Be3ZnS2Se2 (P3m1)

Be3ZnS2Se2 was built from Cd3ZnS2Se2 (P3m1; itself made from CdSe by substitution) by replacing Cd by Be.

PBEsol: plane-wave DFT (VASP), gave the structure
HSE06: hybrid DFT (VASP), at the PBEsol geometry
MACE-MPA-0: machine-learned potential, relaxed for itself

Computing times, on virtual CPUs of a shared server
Method | k-points | One run
PBEsol (VASP) | 9×9×3 | 41 s on 1 CPU
mBJ (VASP) | 9×9×3 | 2.3 min on 1 CPU
HSE06 (VASP) | 5×5×1 | 2 min on 1 CPU
MACE-MPA-0 | n/a | under 1 s on 1 CPU
One run is the wall time to compute the 8-atom cell from scratch, at fixed geometry with those k-points, plus any analysis of its bands, orbitals and charges, which differs between methods.

The HSE06 k-mesh misses a band edge, which was reached by a step of 0.19 eV along the PBEsol bands. The formation energy's elemental references include the S8 molecule.

The crystal is trigonal (P3m1). Its primitive cell in POSCAR format:
Be3ZnS2Se2
1.0
3.61 0 0
-1.805 3.1264 0
0 0 11.9194
S Zn Se Be
2 1 2 3
Direct
0.6667 0.3333 0.4219
0.6667 0.3333 0.9415
0.3333 0.6667 0.4978
0.3333 0.6667 0.1824
0.3333 0.6667 0.7008
0.6667 0.3333 0.2469
0.6667 0.3333 0.7654
0.3333 0.6667 0.9951

Zn has 3 S at 2.27 and 1 Se at 2.42 Å.

Property | Method and value
Band gap (eV) | PBEsol gives 2.95, HSE06 gives 4.10
Formation energy (eV/atom) | PBEsol gives −0.857, MACE-MPA-0 gives −0.849
Volume per atom (Å³) | PBEsol gives 16.82, MACE-MPA-0 gives 17.64
Bulk modulus (GPa) | MACE-MPA-0 gives 80
Harmonic-mean electron mass (m_e) | PBEsol gives 0.486
Harmonic-mean hole mass (m_e) | PBEsol gives 0.50

In PBEsol the gap is indirect; the valence edge is mainly Se p and S p. Local-orbital LDA in the program GPAW disagrees on the harmonic-mean electron mass, giving 0.267 m_e.

At 0 K, MACE-MPA-0 finds no imaginary vibration in a supercell of 32 atoms.